Orthorhombic Mo2SeTe3 from first principles

The starting structure is that of MoTe2 (P6_3/mmc), with 1/4 of the Te replaced by Se in one ordered arrangement.

How was it computed?
VASP relaxed the cell in rev-vdW-DF2, with PBE PAW potentials (Se, Mo_sv, Te), a 450 eV cutoff, Gaussian smearing of 0.02 eV. That geometry also served for the hybrid HSE06@PBE (GPAW), LDA+SOC (GPAW) and GLLB-SC (GPAW).

Computing times, on virtual CPUs of a shared server
Method | k-points | One run
rev-vdW-DF2 (VASP) | 7×2×4 | not given
LDA+SOC (GPAW) | 7×2×4 | 2.6 min on 4 CPUs
GLLB-SC (GPAW) | 7×2×4 | 2.3 min on 4 CPUs
HSE06@PBE (GPAW) | 4×1×3 | 1.7 min on 4 CPUs
One run is the wall time to compute the 12-atom cell from scratch, at fixed geometry with those k-points, plus any analysis of its bands, orbitals and charges, which differs between methods.

The HSE06@PBE k-mesh misses a band edge, which was reached by a step of 0.17 eV along the rev-vdW-DF2 bands. In rev-vdW-DF2, the conduction edge lies off the points of symmetry and was only roughly located, which at times puts the electron mass 10% or more off.

Where are the atoms?
The crystal is orthorhombic (Pmm2). Its primitive cell in extended XYZ format, in Å:
12
Lattice="3.476 0 0 0 13.878 0 0 0 6.0172" pbc="T T T"
Se 1.738 5.287 4.027
Se 1.738 8.591 4.027
Mo 1.738 0 4.012
Mo 0 6.939 4.951
Mo 0 0 0.989
Mo 1.738 6.939 2.083
Te 0 12.034 5.003
Te 0 1.844 5.003
Te 0 5.135 1.001
Te 1.738 12.046 2.004
Te 1.738 1.832 2.004
Te 0 8.743 1.001

What does the calculation predict?
Band gap (eV): rev-vdW-DF2 gives 0.65, HSE06@PBE gives 1.05, LDA+SOC gives 0.57, GLLB-SC gives 1.03
Formation energy (eV/atom): rev-vdW-DF2 gives −0.350
Volume per atom (Å³): rev-vdW-DF2 gives 24.19
Harmonic-mean electron mass (m_e): rev-vdW-DF2 gives 0.573, LDA+SOC gives 0.583, GLLB-SC gives 0.616
Harmonic-mean hole mass (m_e): rev-vdW-DF2 gives 1.51

In rev-vdW-DF2 the gap is indirect; the valence edge is mainly Mo d; the conduction edge is mainly Mo d.